Relaxed structures: SrCo2Al9

In SrCo2Al9, one Co atom in 4 was replaced by Zn, Pt or Au. All runs used one cell of 24 atoms, in which the atoms and the lattice relaxed.

SrCo2Al9 (P6/mmm), relaxed in SG4 (VASP):
{"group": "P6/mmm", "cell": {"a": 7.854, "c": 3.869}, "sites": [["Al", "3f", 0, 0.5, 0], ["Al", "6m", 0.2143, 0.4285, 0.5], ["Co", "2c", "1/3", "2/3", 0], ["Sr", "1a", 0, 0, 0]]}

SrCo2Al9 (P6/mmm), relaxed in HSE06 (our DFT code):
{"group": "P6/mmm", "cell": {"a": 7.841, "c": 3.882}, "sites": [["Al", "3f", 0, 0.5, 0], ["Al", "6m", 0.2148, 0.4296, 0.5], ["Co", "2c", "1/3", "2/3", 0], ["Sr", "1a", 0, 0, 0]]}

Zn substituting for Co in SrCo2Al9 (P6/mmm), 1 in 4, relaxed in r2SCAN (our DFT code):
{"group": "P-6m2", "cell": {"a": 7.901, "c": 7.886}, "sites": [["Al", "3j", 0.5045, 0.0091, 0], ["Al", "3k", 0.501, 0.002, 0.5], ["Al", "6n", 0.2112, 0.4225, 0.2617], ["Al", "6n", 0.4305, 0.2152, 0.2513], ["Co", "1d", "1/3", "2/3", 0.5], ["Co", "1e", "2/3", "1/3", 0], ["Co", "1f", "2/3", "1/3", 0.5], ["Sr", "1a", 0, 0, 0], ["Sr", "1b", 0, 0, 0.5], ["Zn", "1c", "1/3", "2/3", 0]]}

Zn substituting for Co in SrCo2Al9 (P6/mmm), 1 in 4, relaxed in PBEsol (our DFT code):
{"group": "P-6m2", "cell": {"a": 7.9, "c": 7.836}, "sites": [["Al", "3j", 0.5043, 0.0087, 0], ["Al", "3k", 0.501, 0.0019, 0.5], ["Al", "6n", 0.2099, 0.4198, 0.262], ["Al", "6n", 0.4288, 0.2144, 0.2514], ["Co", "1d", "1/3", "2/3", 0.5], ["Co", "1e", "2/3", "1/3", 0], ["Co", "1f", "2/3", "1/3", 0.5], ["Sr", "1a", 0, 0, 0], ["Sr", "1b", 0, 0, 0.5], ["Zn", "1c", "1/3", "2/3", 0]]}

Zn substituting for Co in SrCo2Al9 (P6/mmm), 1 in 4, relaxed in SG4 (VASP):
{"group": "P-6m2", "cell": {"a": 7.904, "c": 7.826}, "sites": [["Al", "3j", 0.5044, 0.0087, 0], ["Al", "3k", 0.5009, 0.0019, 0.5], ["Al", "6n", 0.2099, 0.4199, 0.2619], ["Al", "6n", 0.4288, 0.2144, 0.2514], ["Co", "1d", "1/3", "2/3", 0.5], ["Co", "1e", "2/3", "1/3", 0], ["Co", "1f", "2/3", "1/3", 0.5], ["Sr", "1a", 0, 0, 0], ["Sr", "1b", 0, 0, 0.5], ["Zn", "1c", "1/3", "2/3", 0]]}

Zn substituting for Co in SrCo2Al9 (P6/mmm), 1 in 4, relaxed in HSE06 (our DFT code):
{"group": "P-6m2", "cell": {"a": 7.902, "c": 7.873}, "sites": [["Al", "3j", 0.0108, 0.5054, 0], ["Al", "3k", 0.0022, 0.5011, 0.5], ["Al", "6n", 0.2148, 0.4295, 0.252], ["Al", "6n", 0.4206, 0.2103, 0.2631], ["Co", "1c", "1/3", "2/3", 0], ["Co", "1d", "1/3", "2/3", 0.5], ["Co", "1f", "2/3", "1/3", 0.5], ["Sr", "1a", 0, 0, 0], ["Sr", "1b", 0, 0, 0.5], ["Zn", "1e", "2/3", "1/3", 0]]}

Pt substituting for Co in SrCo2Al9 (P6/mmm), 1 in 4, relaxed in r2SCAN (our DFT code):
{"group": "P-6m2", "cell": {"a": 7.907, "c": 7.897}, "sites": [["Al", "3j", 0.5057, 0.0114, 0], ["Al", "3k", 0.5006, 0.0012, 0.5], ["Al", "6n", 0.2117, 0.4235, 0.2602], ["Al", "6n", 0.4309, 0.2154, 0.2527], ["Co", "1d", "1/3", "2/3", 0.5], ["Co", "1e", "2/3", "1/3", 0], ["Co", "1f", "2/3", "1/3", 0.5], ["Pt", "1c", "1/3", "2/3", 0], ["Sr", "1a", 0, 0, 0], ["Sr", "1b", 0, 0, 0.5]]}

Pt substituting for Co in SrCo2Al9 (P6/mmm), 1 in 4, relaxed in PBEsol (our DFT code):
{"group": "P-6m2", "cell": {"a": 7.912, "c": 7.829}, "sites": [["Al", "3j", 0.5056, 0.0113, 0], ["Al", "3k", 0.5006, 0.0011, 0.5], ["Al", "6n", 0.2105, 0.4209, 0.2603], ["Al", "6n", 0.4289, 0.2144, 0.2527], ["Co", "1d", "1/3", "2/3", 0.5], ["Co", "1e", "2/3", "1/3", 0], ["Co", "1f", "2/3", "1/3", 0.5], ["Pt", "1c", "1/3", "2/3", 0], ["Sr", "1a", 0, 0, 0], ["Sr", "1b", 0, 0, 0.5]]}

Pt substituting for Co in SrCo2Al9 (P6/mmm), 1 in 4, relaxed in SG4 (VASP):
{"group": "P-6m2", "cell": {"a": 7.915, "c": 7.819}, "sites": [["Al", "3j", 0.0112, 0.5056, 0], ["Al", "3k", 0.0011, 0.5006, 0.5], ["Al", "6n", 0.2144, 0.4288, 0.2526], ["Al", "6n", 0.4211, 0.2106, 0.2601], ["Co", "1c", "1/3", "2/3", 0], ["Co", "1d", "1/3", "2/3", 0.5], ["Co", "1f", "2/3", "1/3", 0.5], ["Pt", "1e", "2/3", "1/3", 0], ["Sr", "1a", 0, 0, 0], ["Sr", "1b", 0, 0, 0.5]]}

Pt substituting for Co in SrCo2Al9 (P6/mmm), 1 in 4, relaxed in HSE06 (our DFT code):
{"group": "P-6m2", "cell": {"a": 7.897, "c": 7.872}, "sites": [["Al", "3j", 0.0122, 0.5061, 0], ["Al", "3k", 0.0012, 0.5006, 0.5], ["Al", "6n", 0.2148, 0.4296, 0.2532], ["Al", "6n", 0.4226, 0.2113, 0.2603], ["Co", "1c", "1/3", "2/3", 0], ["Co", "1d", "1/3", "2/3", 0.5], ["Co", "1f", "2/3", "1/3", 0.5], ["Pt", "1e", "2/3", "1/3", 0], ["Sr", "1a", 0, 0, 0], ["Sr", "1b", 0, 0, 0.5]]}

Au substituting for Co in SrCo2Al9 (P6/mmm), 1 in 4, relaxed in r2SCAN (our DFT code):
{"group": "P-6m2", "cell": {"a": 7.93, "c": 7.929}, "sites": [["Al", "3j", 0.0143, 0.5072, 0], ["Al", "3k", 0.0022, 0.5011, 0.5], ["Al", "6n", 0.2156, 0.4313, 0.253], ["Al", "6n", 0.4199, 0.2099, 0.2654], ["Au", "1e", "2/3", "1/3", 0], ["Co", "1c", "1/3", "2/3", 0], ["Co", "1d", "1/3", "2/3", 0.5], ["Co", "1f", "2/3", "1/3", 0.5], ["Sr", "1a", 0, 0, 0], ["Sr", "1b", 0, 0, 0.5]]}

Au substituting for Co in SrCo2Al9 (P6/mmm), 1 in 4, relaxed in PBEsol (our DFT code):
{"group": "P-6m2", "cell": {"a": 7.94, "c": 7.856}, "sites": [["Al", "3j", 0.507, 0.0141, 0], ["Al", "3k", 0.501, 0.0021, 0.5], ["Al", "6n", 0.2084, 0.4168, 0.2656], ["Al", "6n", 0.4292, 0.2146, 0.253], ["Au", "1c", "1/3", "2/3", 0], ["Co", "1d", "1/3", "2/3", 0.5], ["Co", "1e", "2/3", "1/3", 0], ["Co", "1f", "2/3", "1/3", 0.5], ["Sr", "1a", 0, 0, 0], ["Sr", "1b", 0, 0, 0.5]]}

Au substituting for Co in SrCo2Al9 (P6/mmm), 1 in 4, relaxed in SG4 (VASP):
{"group": "P-6m2", "cell": {"a": 7.943, "c": 7.841}, "sites": [["Al", "3j", 0.507, 0.0139, 0], ["Al", "3k", 0.501, 0.002, 0.5], ["Al", "6n", 0.2085, 0.4171, 0.2653], ["Al", "6n", 0.4291, 0.2146, 0.2529], ["Au", "1c", "1/3", "2/3", 0], ["Co", "1d", "1/3", "2/3", 0.5], ["Co", "1e", "2/3", "1/3", 0], ["Co", "1f", "2/3", "1/3", 0.5], ["Sr", "1a", 0, 0, 0], ["Sr", "1b", 0, 0, 0.5]]}

Au substituting for Co in SrCo2Al9 (P6/mmm), 1 in 4, relaxed in HSE06 (our DFT code):
{"group": "P-6m2", "cell": {"a": 7.924, "c": 7.907}, "sites": [["Al", "3j", 0.0154, 0.5077, 0], ["Al", "3k", 0.0022, 0.5011, 0.5], ["Al", "6n", 0.2149, 0.4299, 0.2536], ["Al", "6n", 0.4185, 0.2093, 0.2658], ["Au", "1e", "2/3", "1/3", 0], ["Co", "1c", "1/3", "2/3", 0], ["Co", "1d", "1/3", "2/3", 0.5], ["Co", "1f", "2/3", "1/3", 0.5], ["Sr", "1a", 0, 0, 0], ["Sr", "1b", 0, 0, 0.5]]}
